Relaxed structures: Al4PAs3

In Al4PAs3, one P atom in 8 was replaced by Ge or Te. All runs used one cell of 64 atoms, in which the atoms and the lattice relaxed.

Ge substituting for P in Al4PAs3 (Amm2), 1 in 8, relaxed in PBEsol:
{"group": "Fmm2", "cell": {"a": 15.904, "b": 15.933, "c": 22.554}, "sites": [["Al", "8c", 0, 0.1241, 0.8774], ["Al", "8c", 0, 0.125, 0.6246], ["Al", "8c", 0, 0.1251, 0.1249], ["Al", "8c", 0, 0.1277, 0.3766], ["Al", "8d", 0.1219, 0, 0.999], ["Al", "8d", 0.1237, 0, 0.5005], ["Al", "8d", 0.1274, 0, 0.2494], ["Al", "8d", 0.1278, 0, 0.7489], ["Al", "16e", 0.1223, 0.2499, 0.4988], ["Al", "16e", 0.128, 0.2492, 0.7485], ["Al", "16e", 0.2492, 0.1253, 0.1278], ["Al", "16e", 0.2496, 0.1249, 0.3748], ["As", "4a", 0, 0, 0.1877], ["As", "4a", 0, 0, 0.6876], ["As", "8b", 0.25, 0.25, 0.4377], ["As", "8c", 0, 0.2498, 0.6877], ["As", "8d", 0.2492, 0, 0.9378], ["As", "16e", 0.1247, 0.1247, 0.8125], ["As", "16e", 0.1251, 0.1263, 0.3115], ["As", "16e", 0.1253, 0.125, 0.0624], ["As", "16e", 0.1265, 0.1258, 0.5633], ["Ge", "4a", 0, 0, 0.4362], ["P", "4a", 0, 0, 0.9373], ["P", "8b", 0.25, 0.25, 0.1872], ["P", "8c", 0, 0.2478, 0.9371], ["P", "8d", 0.2497, 0, 0.1874]]}

Te substituting for P in Al4PAs3 (Amm2), 1 in 8, relaxed in PBEsol:
{"group": "Fmm2", "cell": {"a": 15.959, "b": 15.964, "c": 22.512}, "sites": [["Al", "8c", 0, 0.1232, 0.8771], ["Al", "8c", 0, 0.1244, 0.6259], ["Al", "8c", 0, 0.1255, 0.1247], ["Al", "8c", 0, 0.1401, 0.3699], ["Al", "8d", 0.1209, 0, 0.9991], ["Al", "8d", 0.1269, 0, 0.2479], ["Al", "8d", 0.1281, 0, 0.7491], ["Al", "8d", 0.1373, 0, 0.5063], ["Al", "16e", 0.1231, 0.2493, 0.9989], ["Al", "16e", 0.128, 0.2485, 0.7481], ["Al", "16e", 0.2486, 0.1255, 0.1281], ["Al", "16e", 0.2494, 0.1258, 0.8748], ["As", "4a", 0, 0, 0.187], ["As", "4a", 0, 0, 0.6886], ["As", "8b", 0.25, 0.25, 0.4378], ["As", "8c", 0, 0.25, 0.6877], ["As", "8d", 0.2468, 0, 0.9367], ["As", "16e", 0.1245, 0.1248, 0.8125], ["As", "16e", 0.1252, 0.1248, 0.0625], ["As", "16e", 0.1261, 0.1275, 0.5642], ["As", "16e", 0.1269, 0.1259, 0.3108], ["P", "4a", 0, 0, 0.9374], ["P", "8b", 0.25, 0.25, 0.1873], ["P", "8c", 0, 0.2467, 0.938], ["P", "8d", 0.2498, 0, 0.1873], ["Te", "4a", 0, 0, 0.4373]]}
